Crystal record: Al5AsSbP3 (Pm)

Al5AsSbP3 was derived from Al5AsSb4 (R3m; itself made from AlSb by substitution) by replacing 75% of the Sb by P in an ordered pattern.

How was it computed?
We optimised the atoms and lattice with plane-wave PBEsol in GPAW, keeping the symmetry. We then ran the hybrid PBE0 (VASP) on the result.

Computing times, on virtual CPUs of a shared server
Method | k-points | One run
PBEsol (GPAW) | 5×3×1 | 3.6 min on 2 CPUs
mBJ (VASP) | 5×3×1 | not given
PBE0 (VASP) | 3×2×1 | not given
One run is the wall time to compute the 20-atom cell from scratch, at fixed geometry with those k-points, plus any analysis of its bands, orbitals and charges, which differs between methods.

The PBE0 k-mesh misses a band edge, which was reached by a step of 0.68 eV along the PBEsol bands. The formation energy's elemental references include orthorhombic P.

Where are the atoms?
The crystal is monoclinic (Pm). Its primitive cell in extended XYZ format, in Å:
20
Lattice="4.0022 0 0 0 6.9112 0.0032 0 -2.2963 16.29" pbc="T T T"
Al 0 6.872 0.075
Al 2.001 3.473 0.214
Al 2.001 5.769 3.251
Al 0 2.293 3.234
Al 2.001 1.151 6.515
Al 0 4.616 6.555
Al 0 0.152 9.655
Al 2.001 3.342 9.608
Al 0 2.456 12.868
Al 2.001 -1.3 13.2
As 2.001 1.156 4.071
As 0 4.607 4.081
P 2.001 5.778 0.881
P 0 2.272 0.858
P 0 0.027 7.274
P 2.001 3.443 7.246
P 0 2.364 10.468
P 0 4.566 13.963
Sb 2.001 -1.177 10.59
Sb 2.001 1.192 13.89

What does the calculation predict?
Method | Band gap (eV) | Formation energy (eV/atom) | Volume per atom (Å³)
PBEsol | 0.57 | −0.415 | 22.53
PBE0 | 2.07 | n/a | n/a

In PBEsol the gap is indirect; the valence edge is mainly Sb p.

What is known of its stability?
At 0 K, the machine-learned potential PET-OMAD-S finds no imaginary vibration at the zone centre. Its PBEsol energy of mixing from Al5AsSb4 and Al5AsP4 in the R3m structure is +30 meV/atom.